Relaxed structures: TiH

Biaxial strain was applied to TiH in the (001) plane. Positive strain is tensile. The atoms and the rest of the lattice relaxed, so that the only stress is the imposed one.

TiH (P42/mmc), unstable to distortion according to a learned potential, relaxed in PBE (VASP):
{"group": "P4_2/mmc", "cell": {"a": 2.949, "c": 4.597}, "sites": [["H", "2e", 0, 0, 0.25], ["Ti", "2c", 0, 0.5, 0]]}

TiH (P42/mmc), unstable to distortion according to a learned potential, relaxed in PW91 (SIESTA):
{"group": "P4_2/mmc", "cell": {"a": 2.954, "c": 4.596}, "sites": [["H", "2e", 0, 0, 0.25], ["Ti", "2c", 0, 0.5, 0]]}

TiH (P42/mmc), -1.5% biaxial strain in the (001) plane, relaxed in PBE (VASP):
{"group": "P4_2/mmc", "cell": {"a": 2.904, "c": 4.656}, "sites": [["H", "2e", 0, 0, 0.25], ["Ti", "2c", 0, 0.5, 0]]}

TiH (P42/mmc), -1.5% biaxial strain in the (001) plane, relaxed in PBEsol (Quantum ESPRESSO):
{"group": "P4_2/mmc", "cell": {"a": 2.868, "c": 4.625}, "sites": [["H", "2e", 0, 0, 0.25], ["Ti", "2c", 0, 0.5, 0]]}

TiH (P42/mmc), -1.5% biaxial strain in the (001) plane, relaxed in PW91 (SIESTA):
{"group": "P4_2/mmc", "cell": {"a": 2.91, "c": 4.658}, "sites": [["H", "2e", 0, 0, 0.25], ["Ti", "2c", 0, 0.5, 0]]}

TiH (P42/mmc), +1.5% biaxial strain in the (001) plane, relaxed in PBE (VASP):
{"group": "P4_2/mmc", "cell": {"a": 2.993, "c": 4.536}, "sites": [["H", "2e", 0, 0, 0.25], ["Ti", "2c", 0, 0.5, 0]]}

TiH (P42/mmc), +1.5% biaxial strain in the (001) plane, relaxed in PBEsol (Quantum ESPRESSO):
{"group": "P4_2/mmc", "cell": {"a": 2.955, "c": 4.501}, "sites": [["H", "2e", 0, 0, 0.25], ["Ti", "2c", 0, 0.5, 0]]}

TiH (P42/mmc), +1.5% biaxial strain in the (001) plane, relaxed in PW91 (SIESTA):
{"group": "P4_2/mmc", "cell": {"a": 2.998, "c": 4.531}, "sites": [["H", "2e", 0, 0, 0.25], ["Ti", "2c", 0, 0.5, 0]]}

TiH (P42/mmc), +3% biaxial strain in the (001) plane, relaxed in PBE (VASP):
{"group": "P4_2/mmc", "cell": {"a": 3.037, "c": 4.469}, "sites": [["H", "2e", 0, 0, 0.25], ["Ti", "2c", 0, 0.5, 0]]}

TiH (P42/mmc), +3% biaxial strain in the (001) plane, relaxed in PBEsol (Quantum ESPRESSO):
{"group": "P4_2/mmc", "cell": {"a": 2.999, "c": 4.434}, "sites": [["H", "2e", 0, 0, 0.25], ["Ti", "2c", 0, 0.5, 0]]}

TiH (P42/mmc), +3% biaxial strain in the (001) plane, relaxed in PW91 (SIESTA):
{"group": "P4_2/mmc", "cell": {"a": 3.043, "c": 4.458}, "sites": [["H", "2e", 0, 0, 0.25], ["Ti", "2c", 0, 0.5, 0]]}

TiH (P42/mmc), +3% biaxial strain in the (001) plane, other dimensions held, relaxed in PBE (VASP):
{"group": "P4_2/mmc", "cell": {"a": 3.037, "c": 4.597}, "sites": [["H", "2e", 0, 0, 0.25], ["Ti", "2c", 0, 0.5, 0]]}

TiH (P42/mmc), +3% biaxial strain in the (001) plane, other dimensions held, relaxed in PBEsol (Quantum ESPRESSO):
{"group": "P4_2/mmc", "cell": {"a": 2.999, "c": 4.563}, "sites": [["H", "2e", 0, 0, 0.25], ["Ti", "2c", 0, 0.5, 0]]}

TiH (P42/mmc), +3% biaxial strain in the (001) plane, other dimensions held, relaxed in PW91 (SIESTA):
{"group": "P4_2/mmc", "cell": {"a": 3.043, "c": 4.596}, "sites": [["H", "2e", 0, 0, 0.25], ["Ti", "2c", 0, 0.5, 0]]}
